Relaxed structures: TaSiC2

In TaSiC2, one C atom in 16 was replaced by B, N or P. All runs used one cell of 32 atoms, in which the atoms and the lattice relaxed.

B substituting for C in TaSiC2 (P-4m2), 1 in 16, relaxed in PBE (VASP):
{"group": "Fmm2", "cell": {"a": 12.937, "b": 13.008, "c": 9.603}, "sites": [["B", "4a", 0, 0, 0.2552], ["C", "4a", 0, 0, 0.7633], ["C", "8b", 0.25, 0.25, 0.2633], ["C", "8c", 0, 0.2447, 0.7633], ["C", "8d", 0.2474, 0, 0.7655], ["C", "16e", 0.1246, 0.1268, 0.9871], ["C", "16e", 0.1255, 0.1261, 0.4891], ["Si", "8c", 0, 0.1232, 0.8758], ["Si", "8c", 0, 0.1296, 0.3722], ["Si", "16e", 0.2498, 0.1247, 0.8764], ["Ta", "8d", 0.1247, 0, 0.6242], ["Ta", "8d", 0.1325, 0, 0.1195], ["Ta", "16e", 0.1249, 0.2498, 0.6259]]}

N substituting for C in TaSiC2 (P-4m2), 1 in 16, relaxed in PBE (VASP):
{"group": "Fmm2", "cell": {"a": 12.811, "b": 12.848, "c": 9.643}, "sites": [["C", "4a", 0, 0, 0.993], ["C", "8b", 0.25, 0.25, 0.4893], ["C", "8c", 0, 0.2403, 0.4886], ["C", "8d", 0.2443, 0, 0.4841], ["C", "16e", 0.1255, 0.1277, 0.769], ["C", "16e", 0.126, 0.125, 0.2597], ["N", "4a", 0, 0, 0.4641], ["Si", "8d", 0.1215, 0, 0.3656], ["Si", "8d", 0.1242, 0, 0.8754], ["Si", "16e", 0.123, 0.2469, 0.3776], ["Ta", "8c", 0, 0.1107, 0.6358], ["Ta", "8c", 0, 0.1317, 0.1222], ["Ta", "16e", 0.2464, 0.1232, 0.6239]]}

P substituting for C in TaSiC2 (P-4m2), 1 in 16, relaxed in PBE (VASP):
{"group": "Fmm2", "cell": {"a": 12.984, "b": 13.048, "c": 9.705}, "sites": [["C", "4a", 0, 0, 0.7573], ["C", "8b", 0.25, 0.25, 0.2589], ["C", "8c", 0, 0.2455, 0.7677], ["C", "8d", 0.2493, 0, 0.7645], ["C", "16e", 0.1248, 0.1273, 0.9787], ["C", "16e", 0.1325, 0.129, 0.4947], ["P", "4a", 0, 0, 0.2707], ["Si", "8c", 0, 0.1219, 0.8718], ["Si", "8c", 0, 0.1525, 0.4081], ["Si", "16e", 0.25, 0.1247, 0.8715], ["Ta", "8d", 0.1288, 0, 0.6222], ["Ta", "8d", 0.1387, 0, 0.1032], ["Ta", "16e", 0.1206, 0.2449, 0.1248]]}
